Relaxed structures: TiTa2Mo

In TiTa2Mo, every Ti atom was replaced by V or Hf. Each began in the structure of TiTa2Mo, and the atoms and the lattice relaxed within its symmetry.

TiTa2Mo (P4/mmm), relaxed in PBEsol (our DFT code):
{"group": "P4/mmm", "cell": {"a": 3.2, "c": 6.521}, "sites": [["Mo", "1b", 0, 0, 0.5], ["Ta", "2h", 0.5, 0.5, 0.262], ["Ti", "1a", 0, 0, 0]]}

TiTa2Mo (P4/mmm), relaxed in N12 (VASP):
{"group": "P4/mmm", "cell": {"a": 3.213, "c": 6.486}, "sites": [["Mo", "1b", 0, 0, 0.5], ["Ta", "2h", 0.5, 0.5, 0.2602], ["Ti", "1a", 0, 0, 0]]}

TiTa2Mo (P4/mmm), relaxed in WC (Quantum ESPRESSO):
{"group": "P4/mmm", "cell": {"a": 3.204, "c": 6.529}, "sites": [["Mo", "1b", 0, 0, 0.5], ["Ta", "2h", 0.5, 0.5, 0.2616], ["Ti", "1a", 0, 0, 0]]}

VTa2Mo (P4/mmm), relaxed in N12 (VASP):
{"group": "P4/mmm", "cell": {"a": 3.168, "c": 6.335}, "sites": [["Mo", "1b", 0, 0, 0.5], ["Ta", "2h", 0.5, 0.5, 0.248], ["V", "1a", 0, 0, 0]]}

VTa2Mo (P4/mmm), relaxed in WC (Quantum ESPRESSO):
{"group": "P4/mmm", "cell": {"a": 3.17, "c": 6.331}, "sites": [["Mo", "1b", 0, 0, 0.5], ["Ta", "2h", 0.5, 0.5, 0.2476], ["V", "1a", 0, 0, 0]]}

VTa2Mo (P4/mmm), relaxed in r2SCAN (our DFT code):
{"group": "P4/mmm", "cell": {"a": 3.185, "c": 6.374}, "sites": [["Mo", "1b", 0, 0, 0.5], ["Ta", "2h", 0.5, 0.5, 0.2486], ["V", "1a", 0, 0, 0]]}

HfTa2Mo (P4/mmm), relaxed in N12 (VASP):
{"group": "P4/mmm", "cell": {"a": 3.241, "c": 6.83}, "sites": [["Hf", "1a", 0, 0, 0], ["Mo", "1b", 0, 0, 0.5], ["Ta", "2h", 0.5, 0.5, 0.2757]]}

HfTa2Mo (P4/mmm), relaxed in WC (Quantum ESPRESSO):
{"group": "P4/mmm", "cell": {"a": 3.229, "c": 6.9}, "sites": [["Hf", "1a", 0, 0, 0], ["Mo", "1b", 0, 0, 0.5], ["Ta", "2h", 0.5, 0.5, 0.2774]]}

HfTa2Mo (P4/mmm), relaxed in r2SCAN (our DFT code):
{"group": "P4/mmm", "cell": {"a": 3.251, "c": 6.94}, "sites": [["Hf", "1a", 0, 0, 0], ["Mo", "1b", 0, 0, 0.5], ["Ta", "2h", 0.5, 0.5, 0.2791]]}

HfTa2Mo (P4/mmm), held on the lattice of TiTa2Mo, relaxed in PBEsol (our DFT code):
{"group": "P4/mmm", "cell": {"a": 3.2, "c": 6.521}, "sites": [["Hf", "1a", 0, 0, 0], ["Mo", "1b", 0, 0, 0.5], ["Ta", "2h", 0.5, 0.5, 0.2711]]}

HfTa2Mo (P4/mmm), held on the lattice of TiTa2Mo, relaxed in N12 (VASP):
{"group": "P4/mmm", "cell": {"a": 3.213, "c": 6.486}, "sites": [["Hf", "1a", 0, 0, 0], ["Mo", "1b", 0, 0, 0.5], ["Ta", "2h", 0.5, 0.5, 0.2699]]}

HfTa2Mo (P4/mmm), held on the lattice of TiTa2Mo, relaxed in WC (Quantum ESPRESSO):
{"group": "P4/mmm", "cell": {"a": 3.204, "c": 6.529}, "sites": [["Hf", "1a", 0, 0, 0], ["Mo", "1b", 0, 0, 0.5], ["Ta", "2h", 0.5, 0.5, 0.2711]]}

HfTa2Mo (P4/mmm), held on the lattice of TiTa2Mo, relaxed in r2SCAN (our DFT code):
{"group": "P4/mmm", "cell": {"a": 3.222, "c": 6.597}, "sites": [["Hf", "1a", 0, 0, 0], ["Mo", "1b", 0, 0, 0.5], ["Ta", "2h", 0.5, 0.5, 0.2736]]}
